Crystal record: CsRb2CeCl6 (R3)

This crystal was derived from CsNa2LaI6 (R3) by replacing I by Cl, then replacing La by Ce, then replacing Na by Rb.

Method
We optimised the atoms and lattice with plane-wave PBEsol in our DFT code, keeping the symmetry. We then ran the hybrid HSE06 (VASP) on the result. For comparison we relaxed it with the machine-learned potential MACE-MPA-0.

Computing times, on virtual CPUs of a shared AMD EPYC server
Method | k-points | One run
PBEsol (our DFT code) | 5×5×5 | 2.7 min on 2 CPUs
r2SCAN (our DFT code) | 5×5×5 | 51 s on 8 CPUs
MGGAC (VASP) | 5×5×5 | not given
HSE06 (VASP) | 3×3×3 | not given
PBE0 (our DFT code) | 3×3×3 | 3.2 min on 12 CPUs
MACE-MPA-0 | n/a | under 1 s on 1 CPU
One run is the wall time to compute the 10-atom cell from scratch, at fixed geometry with those k-points, plus any analysis of its bands, orbitals and charges, which differs between methods. Semilocal runs correct the energies, forces and stresses of PBE0 (our DFT code) for a coarse k-mesh, and a single run's time leaves them out.

Bulk CsRb2CeCl6 was computed with parallel spins. At its relaxed geometry under PBEsol, one antiparallel start ends within 15 meV per magnetic atom, so the true order is left open.

Structure
data_CsRb2CeCl6
_symmetry_space_group_name_H-M 'R3'
_symmetry_Int_Tables_number 146
_cell_length_a 8.022
_cell_length_b 8.022
_cell_length_c 20.695
_cell_angle_alpha 90
_cell_angle_beta 90
_cell_angle_gamma 120
loop_
_atom_site_label
_atom_site_fract_x
_atom_site_fract_y
_atom_site_fract_z
Rb1 0 0 0.2215
Rb2 0 0 0.7322
Cl1 0.0601 0.354 0.1221
Cl2 0.0689 0.6649 0.2744
Cs1 0 0 0.0122
Ce1 0 0 0.5231

Properties
Band gap (eV): PBEsol gives 0.33, HSE06 gives 4.78
Formation energy (eV/atom): PBEsol gives −2.128, MACE-MPA-0 gives −2.223
Spin moment per atom (μB): PBEsol gives 0.10, HSE06 gives 0.10
Volume per atom (Å³): PBEsol gives 38.45, MACE-MPA-0 gives 41.23
Bulk modulus (GPa): PBEsol gives 14, MACE-MPA-0 gives 13
Shear modulus (GPa): PBEsol gives 4, MACE-MPA-0 gives 5

In PBEsol the valence edge is mainly Ce f; the conduction edge is mainly Ce f.

Stability
At 0 K, PBEsol finds no imaginary vibration at the zone centre.